Computed properties of ZrPd (P4/nmm)

ZrPd was modelled from TaPd (P4/nmm) by replacing Ta by Zr.

Our DFT code relaxed the cell in r2SCAN, with our DFT code's soft PAW datasets, plane waves to 500 eV, Gaussian smearing of 0.1 eV. A copy was also relaxed with the hybrid HSE06 (our DFT code), PBEsol (VASP) and PBEsol+SOC (our DFT code).

Computing times, on virtual CPUs of a shared AMD EPYC server
Method | k-points | One run
r2SCAN (our DFT code) | 11×11×6 | 33 s on 1 CPU
r2SCAN (VASP) | 11×11×6 | not given
PBEsol (VASP) | 11×11×6 | not given
PBEsol+SOC (our DFT code) | 11×11×6 | 80 s on 1 CPU
MS-B86bl (VASP) | 11×11×6 | not given
r2SCAN+SOC (our DFT code) | 11×11×6 | 2.2 min on 1 CPU
HSE06 (our DFT code) | 9×9×5 | 24 s on 4 CPUs
One run is the wall time to compute the 4-atom cell from scratch, at fixed geometry with those k-points, plus any analysis of its bands, orbitals and charges, which differs between methods.

The Fermi velocity is from interpolated bands, which at times puts it 10 to 20% too low. HSE06 tends to make a metal's bands too wide and its moments too large, so a GGA is often nearer to measurement. The density of states is a broadened average over interpolated bands, and can be 20% or more from the value at the Fermi level itself.

Property | r2SCAN | HSE06 | PBEsol | PBEsol+SOC
Formation energy (eV/atom) | −0.624 | −0.724 | −0.607 | −0.605
Volume per atom (Å³) | 18.70 | 18.67 | 18.11 | 18.10
Bulk modulus (GPa) | n/a | 132 | 138 | n/a
Density of states at E_F (states/eV per atom) | 0.77 | 0.53 | 0.84 | 0.84
Shear modulus (GPa) | n/a | 53 | 50 | n/a
Highest phonon at Γ (cm⁻¹) | 205 | 212 | 212 | 211
Mean Fermi velocity (10⁵ m/s) | 3.0 | 3.2 | 3.1 | 3.0

It has no band gap in r2SCAN. It has none in HSE06 either. With 14×14×8 k-points in place of 11×11×6, r2SCAN gives a mean Fermi velocity of 3.5 × 10⁵ m/s. The force field EAM disagrees on the shear modulus, giving 27 GPa.

A sample of this composition has been made, with a cell that fits Cm (Bendersky et al., 1996).

At 0 K, r2SCAN finds no imaginary vibration at the zone centre.

The crystal is tetragonal (P4/nmm). Its primitive cell in POSCAR format:
ZrPd
1.0
3.4446 0 0
0 3.4446 0
0 0 6.3045
Pd Zr
2 2
Direct
0.5 0 0.6289
0 0.5 0.3711
0.5 0 0.1609
0 0.5 0.8391